Computed properties of La4Si3O12 (R-3m)

La4Si3O12 was modelled from La4Ti3O12 (R-3) by replacing Ti by Si.

How was it computed?
The geometry is from PBEsol (VASP, 520 eV cutoff) under symmetry constraints. Values from the machine-learned potential SevenNet-0 follow a separate relaxation.

Computing times, on virtual CPUs of a shared server
Method | k-points | One run
PBEsol (VASP) | 4×4×4 | 3.5 min on 4 CPUs
SevenNet-0 | n/a | under 1 s on 1 CPU
One run is the wall time to compute the 19-atom cell from scratch, at fixed geometry with those k-points, plus any analysis of its bands, orbitals and charges, which differs between methods.

A machine-learned potential finds that this structure, once disturbed, distorts and gains at least 23 meV per atom. In PBEsol, the valence edge lies off the points of symmetry and was only roughly located, which at times puts the hole mass 10% or more off.

Where are the atoms?
data_La4Si3O12
_symmetry_space_group_name_H-M 'R-3m'
_symmetry_Int_Tables_number 166
_cell_length_a 5.239
_cell_length_b 5.239
_cell_length_c 25.622
_cell_angle_alpha 90
_cell_angle_beta 90
_cell_angle_gamma 120
loop_
_atom_site_label
_atom_site_fract_x
_atom_site_fract_y
_atom_site_fract_z
O1 0.0034 0.5017 0.1199
O2 0.1644 0.3288 0.0403
Si1 0 0 0
Si2 0 0 0.4219
La1 0 0 0.1336
La2 0 0 0.2882

Si has 6 O at 1.70 to 1.97 Å.

What does the calculation predict?
Property | PBEsol | SevenNet-0
Band gap (eV) | 4.01 | n/a
Formation energy (eV/atom) | −3.231 | −3.112
Volume per atom (Å³) | 10.68 | 10.99
Harmonic-mean electron mass (m_e) | 3.157 | n/a
Harmonic-mean hole mass (m_e) | 2.31 | n/a

In PBEsol the gap is nearly direct; the valence edge is mainly O p; the conduction edge is mainly La f and La d.

What is known of its stability?
At 0 K, SevenNet-0 finds it unstable, with imaginary vibration at the zone centre (down to 121i cm⁻¹).